Relaxed structures: CaCoGa4

One point defect at a time was put into CaCoGa4: Ca vacancy; Ca interstitial. The perfect cell has 24 atoms. Its lattice was held, and the atoms relaxed.

CaCoGa4 (P21/m), relaxed in r2SCAN:
{"group": "P2_1/m", "cell": {"a": 4.051, "b": 6.509, "c": 8.043, "beta": 104.59}, "sites": [["Ca", "2e", 0.3799, 0.75, 0.7591], ["Co", "2e", 0.2766, 0.25, 0.5532], ["Ga", "2a", 0, 0, 0], ["Ga", "2e", 0.4253, 0.25, 0.8515], ["Ga", "4f", 0.1893, 0.5517, 0.379]]}

CaCoGa4 (P21/m), relaxed in PBEsol:
{"group": "P2_1/m", "cell": {"a": 4.028, "b": 6.475, "c": 7.984, "beta": 104.61}, "sites": [["Ca", "2e", 0.3792, 0.75, 0.7577], ["Co", "2e", 0.2766, 0.25, 0.5532], ["Ga", "2a", 0, 0, 0], ["Ga", "2e", 0.4264, 0.25, 0.8537], ["Ga", "4f", 0.1881, 0.5509, 0.3766]]}

A neutral Ca vacancy in CaCoGa4 (P21/m), 24-atom cell, relaxed in r2SCAN:
23
Lattice="4.0508 0 6.5092 4.0508 0 -6.5092 2.0254 7.7838 0" pbc="T T T"
Ga 6.194 4.92 -3.564
Ga 6.162 7.728 -3.141
Ga 4.064 2.853 -2.904
Ga 1.946 1.091 -1.627
Ga 6.154 1.15 -1.627
Co 2.052 3.408 -1.627
Co 6.057 3.499 -1.627
Ca 4.063 5.835 -1.627
Ga 4.064 2.853 -0.35
Ga 8.097 3.167 -0.353
Ga 6.162 7.728 -0.114
Ga 1.915 4.903 0.28
Ga 6.194 4.92 0.309
Co 4.056 4.311 1.501
Ca 2.025 1.89 1.612
Ca 6.076 1.89 1.642
Ga 8.093 6.633 1.576
Ga 4.043 6.633 1.679
Co 8.107 4.311 1.753
Ga 5.966 4.903 2.974
Ga 5.97 7.64 3.367
Ga 4.046 3.167 3.608
Ga 5.97 7.64 6.397

A neutral Ca vacancy in CaCoGa4 (P21/m), 24-atom cell, relaxed in PBEsol:
23
Lattice="4.028 0 6.4752 4.028 0 -6.4752 2.014 7.7253 0" pbc="T T T"
Ga 6.163 4.891 -3.533
Ga 6.114 7.673 -3.151
Ga 4.036 2.826 -2.893
Ga 1.949 1.075 -1.619
Ga 6.109 1.108 -1.619
Co 2.038 3.395 -1.619
Co 6.019 3.459 -1.619
Ca 4.034 5.786 -1.619
Ga 4.036 2.826 -0.344
Ga 8.05 3.077 -0.34
Ga 9.991 7.626 -0.066
Ga 6.114 7.673 -0.087
Ga 1.895 4.877 0.272
Ga 6.163 4.891 0.296
Co 4.031 4.277 1.501
Ca 2.014 1.892 1.609
Ca 6.042 1.892 1.628
Ga 4.023 6.6 1.634
Ga 8.051 6.6 1.604
Co 8.059 4.277 1.737
Ga 5.923 4.877 2.966
Ga 5.963 7.626 3.304
Ga 4.022 3.077 3.578

A neutral Ca interstitial in CaCoGa4 (P21/m), 24-atom cell, relaxed in r2SCAN:
25
Lattice="4.0508 0 6.5092 4.0508 0 -6.5092 2.0254 7.7838 0" pbc="T T T"
Co 4.168 4.312 -4.845
Ga 6.095 4.747 -3.527
Ga 4.131 0.176 -2.992
Ga 4.186 2.986 -2.839
Ga 6.352 1.257 -2.104
Ga 2.077 1.256 -1.757
Ca 8.281 5.93 -1.772
Co 2.178 3.529 -1.616
Co 6.172 3.51 -1.565
Ca 4.108 6.062 -1.533
Ga 8.217 3.056 -0.375
Ga 4.196 3.4 -0.261
Ca 4.446 0.52 -0.196
Ga 2.052 4.729 0.337
Ga 6.295 4.927 0.314
Ga 2.761 6.841 1.448
Ca 2.027 1.907 1.533
Ga 8.134 6.657 1.638
Ca 6.376 2.035 1.664
Co 4.091 4.605 1.739
Ga 5.112 6.711 1.667
Ga 6.266 4.781 2.946
Ga 4.38 0.285 3.207
Ga 4.184 3.049 3.54
Ga 3.926 0.369 6.1

A neutral Ca interstitial in CaCoGa4 (P21/m), 24-atom cell, relaxed in PBEsol:
25
Lattice="4.028 0 6.4752 4.028 0 -6.4752 2.014 7.7253 0" pbc="T T T"
Co 4.143 4.278 -4.82
Ga 6.05 4.74 -3.5
Ga 4.046 0.152 -2.991
Ga 4.153 2.938 -2.827
Ga 6.32 1.21 -2.161
Ca 8.221 5.875 -1.793
Ga 2.039 1.229 -1.653
Co 2.151 3.504 -1.608
Co 6.131 3.451 -1.571
Ca 4.084 6.016 -1.495
Ga 8.157 3.004 -0.367
Ga 7.824 0.327 -0.347
Ga 4.16 3.366 -0.252
Ca 4.475 0.528 -0.23
Ga 2.022 4.733 0.32
Ga 6.271 4.88 0.289
Ca 2.028 1.908 1.508
Ga 2.822 6.794 1.453
Ga 8.138 6.628 1.628
Ga 5.15 6.69 1.621
Ca 6.305 2.057 1.677
Co 4.077 4.596 1.726
Ga 6.244 4.777 2.941
Ga 4.403 0.269 3.205
Ga 4.152 3.029 3.516
